Crystal record: SrAsFeCrO6 (R3)

SrAsFeCrO6 was derived from SrBiFeMnO6 (R3) by replacing Bi by As, then replacing Mn by Cr.

We optimised the atoms and lattice with plane-wave PBE in VASP, keeping the symmetry. For comparison we relaxed it with the machine-learned potential PET-OMat-S.

Computing times, on virtual CPUs of a shared server
Method | k-points | One run
PBE (VASP) | 7×7×7 | 2.1 min on 6 CPUs
PET-OMat-S | n/a | under 1 s on 1 CPU
One run is the wall time to compute the 10-atom cell from scratch, at fixed geometry with those k-points, plus any analysis of its bands, orbitals and charges, which differs between methods.

The density of states is a broadened average over interpolated bands, and can be 20% or more from the value at the Fermi level itself. PBE often misses the gap of magnetic compounds like this one. The spins were started antiparallel, and another order may lie lower.

The crystal is trigonal (R3). Its primitive cell in POSCAR format:
SrAsFeCrO6
1.0
4.741 1.6024 2.7755
4.741 -3.2048 0
4.741 1.6024 -2.7755
O Cr Fe Sr As
6 1 1 1 1
Direct
0.7644 0.7314 0.2071
0.2071 0.7644 0.7314
0.7314 0.2071 0.7644
0.7462 0.2209 0.247
0.247 0.7462 0.2209
0.2209 0.247 0.7462
0.0175 0.0175 0.0175
0.4839 0.4839 0.4839
0.259 0.259 0.259
0.8227 0.8227 0.8227

Method | Formation energy (eV/atom) | Spin moment per atom (μB) | Volume per atom (Å³) | Density of states at E_F (states/eV per atom)
PBE | −1.789 | 0.30 | 12.65 | 0.33
PET-OMat-S | n/a | n/a | 12.49 | n/a

It has no band gap in PBE, and the states at the Fermi level are mainly Cr d and O p.

At 0 K, PET-OMat-S finds it unstable, with imaginary vibration at the zone centre (down to 38i cm⁻¹).